AuAg2Sn (Amm2)

This crystal was derived from AuCu2Sn (Amm2; itself made from Cu3Sn by substitution) by replacing Cu by Ag.

How was it computed?
We optimised the atoms and lattice with plane-wave PBE in VASP, keeping the symmetry. For comparison we relaxed it with the machine-learned potential MACE-MPA-0.

Computing times, on virtual CPUs of a shared server
Method | k-points | One run
PBE (VASP) | 9×7×7 | 4 min on 2 CPUs
r2SCAN+rVV10 (VASP) | 9×7×7 | 6.3 min on 8 CPUs
MACE-MPA-0 | n/a | under 1 s on 1 CPU
One run is the wall time to compute the 8-atom cell from scratch, at fixed geometry with those k-points, plus any analysis of its bands, orbitals and charges, which differs between methods.

The density of states is a broadened average over interpolated bands, and can be 20% or more from the value at the Fermi level itself.

Where are the atoms?
The crystal is orthorhombic (Amm2). Its primitive cell in POSCAR format:
AuAg2Sn
1.0
-4.8883 0 0
0 -3.0703 5.1906
0 3.0703 5.1906
Ag Sn Au
4 2 2
Direct
0 0.3296 0.84
0.5 0.1598 0.1598
0 0.8373 0.8373
0 0.84 0.3296
0.5 0.6645 0.6645
0 0.3367 0.3367
0.5 0.1602 0.6719
0.5 0.6719 0.1602

What is known of its stability?
At 0 K, MACE-MPA-0 finds no imaginary vibration in a supercell of 64 atoms.

What does the calculation predict?
Property | Method and value
Formation energy (eV/atom) | PBE gives −0.049, MACE-MPA-0 gives −0.054
Volume per atom (Å³) | PBE gives 19.48, MACE-MPA-0 gives 19.55
Bulk modulus (GPa) | MACE-MPA-0 gives 70
Density of states at E_F (states/eV per atom) | PBE gives 0.29

It has no band gap in PBE.